Relaxed structures: NiAu5

Films of NiAu5 with (100) faces were cut to different thicknesses. Each has the bulk's composition, and bare surfaces. Indices refer to the conventional cell of the ordered crystal (C2/m). On the tetragonal axes of the simpler crystal in which Ni and Au aren't told apart, (100) is of the type {100}. The in-plane lattice was held at the bulk's, and all atoms relaxed.

NiAu5 (C2/m), relaxed in PBEsol:
{"group": "C2/m", "cell": {"a": 9.49, "b": 2.912, "c": 7.532, "beta": 113.13}, "sites": [["Au", "2c", 0, 0, 0.5], ["Au", "4i", 0.1546, 0.5, 0.8441], ["Au", "4i", 0.1674, 0.5, 0.3163], ["Ni", "2a", 0, 0, 0]]}

The (100) surface of NiAu5 (C2/m), 4.4 Å film, relaxed in r2SCAN (doubtful: the cell's symmetry or starting geometry may have kept it from a lower structure):
6
Lattice="7.4673 0 0 0 2.9544 0 0 0 15.9274" pbc="T T F"
Au 0.218 0 6.541
Au 3.469 0 6.541
Ni 1.844 1.477 7.964
Au 5.577 1.477 7.964
Au 0.218 0 9.386
Au 3.469 0 9.386

The (100) surface of NiAu5 (C2/m), 4.4 Å film, relaxed in PBEsol (doubtful: the cell's symmetry or starting geometry may have kept it from a lower structure):
6
Lattice="7.5345 0 0 0 2.9122 0 0 0 15.9274" pbc="T T F"
Au 0.2 0 6.567
Au 3.52 0 6.567
Ni 1.86 1.456 7.964
Au 5.627 1.456 7.964
Au 0.2 0 9.36
Au 3.52 0 9.36

The (100) surface of NiAu5 (C2/m), 8.7 Å film, relaxed in r2SCAN:
12
Lattice="7.4673 0 0 0 2.9544 0 0 0 20.2996" pbc="T T F"
Au 0.527 0 6.562
Au 3.353 0 6.644
Au 5.669 1.477 7.312
Ni 1.884 1.477 8.254
Au 7.349 0 9.315
Au 3.804 0 9.413
Au 1.726 1.477 10.887
Au 5.649 1.477 10.985
Ni 3.646 0 12.045
Au 7.329 0 12.988
Au 2.178 1.477 13.655
Au 5.003 1.477 13.738

The (100) surface of NiAu5 (C2/m), 8.7 Å film, relaxed in PBEsol:
12
Lattice="7.5345 0 0 0 2.9122 0 0 0 20.2996" pbc="T T F"
Au 0.476 0 6.625
Au 3.35 0 6.677
Au 5.671 1.456 7.471
Ni 1.883 1.456 8.275
Au 7.427 0 9.35
Au 3.825 0 9.412
Au 1.756 1.456 10.888
Au 5.688 1.456 10.95
Ni 3.697 0 12.025
Au 7.444 0 12.829
Au 2.23 1.456 13.623
Au 5.104 1.456 13.674

The (100) surface of NiAu5 (C2/m), 13.1 Å film, relaxed in r2SCAN:
18
Lattice="7.4673 0 0 0 2.9544 0 0 0 24.6719" pbc="T T F"
Au 3.106 0 6.489
Au 0.275 0 6.595
Au 5.446 1.477 7.314
Ni 1.745 1.477 8.191
Au 3.753 0 9.218
Au 7.33 0 9.402
Au 1.978 1.477 10.873
Au 5.4 1.477 10.934
Ni 3.687 0 12.336
Au 7.421 0 12.336
Au 1.974 1.477 13.738
Au 5.396 1.477 13.799
Au 0.044 0 15.27
Au 3.621 0 15.453
Ni 5.629 1.477 16.481
Au 1.928 1.477 17.358
Au 7.099 0 18.077
Au 4.268 0 18.183

The (100) surface of NiAu5 (C2/m), 13.1 Å film, relaxed in PBEsol:
18
Lattice="7.5345 0 0 0 2.9122 0 0 0 24.6719" pbc="T T F"
Au 3.2 0 6.609
Au 0.316 0 6.67
Au 5.551 1.456 7.514
Ni 1.781 1.456 8.259
Au 3.774 0 9.318
Au 7.395 0 9.438
Au 1.962 1.456 10.9
Au 5.469 1.456 10.953
Ni 3.72 0 12.336
Au 7.487 0 12.336
Au 1.971 1.456 13.719
Au 5.478 1.456 13.772
Au 0.046 0 15.234
Au 3.666 0 15.354
Ni 5.66 1.456 16.413
Au 1.889 1.456 17.158
Au 7.124 0 18.002
Au 4.241 0 18.063

The (100) surface of NiAu5 (C2/m), 17.5 Å film, relaxed in r2SCAN:
24
Lattice="7.4673 0 0 0 2.9544 0 0 0 29.0441" pbc="T T F"
Au 3.142 0 6.446
Au 0.308 0 6.542
Au 5.474 1.477 7.252
Ni 1.775 1.477 8.141
Au 3.756 0 9.188
Au 7.368 0 9.348
Au 1.972 1.477 10.836
Au 5.448 1.477 10.843
Ni 3.684 0 12.241
Au 0.004 0 12.326
Au 2 1.477 13.746
Au 5.399 1.477 13.654
Au 7.218 0 15.298
Au 3.818 0 15.39
Au 1.746 1.477 16.718
Ni 5.533 1.477 16.803
Au 3.769 0 18.201
Au 7.245 0 18.208
Au 1.849 1.477 19.697
Au 5.462 1.477 19.856
Ni 7.442 0 20.903
Au 3.743 0 21.792
Au 1.442 1.477 22.502
Au 6.076 1.477 22.598

The (100) surface of NiAu5 (C2/m), 17.5 Å film, relaxed in PBEsol:
24
Lattice="7.5345 0 0 0 2.9122 0 0 0 29.0441" pbc="T T F"
Au 3.204 0 6.633
Au 0.32 0 6.699
Au 5.551 1.456 7.516
Ni 1.789 1.456 8.288
Au 3.769 0 9.341
Au 7.415 0 9.459
Au 1.968 1.456 10.935
Au 5.486 1.456 10.937
Ni 3.711 0 12.332
Au 7.513 0 12.353
Au 5.483 1.456 13.715
Au 1.961 1.456 13.777
Au 3.817 0 15.329
Au 7.34 0 15.267
Au 1.788 1.456 16.691
Ni 5.59 1.456 16.712
Au 3.814 0 18.107
Au 7.333 0 18.109
Au 1.885 1.456 19.585
Au 5.532 1.456 19.703
Ni 7.511 0 20.756
Au 3.749 0 21.528
Au 1.446 1.456 22.345
Au 6.097 1.456 22.412
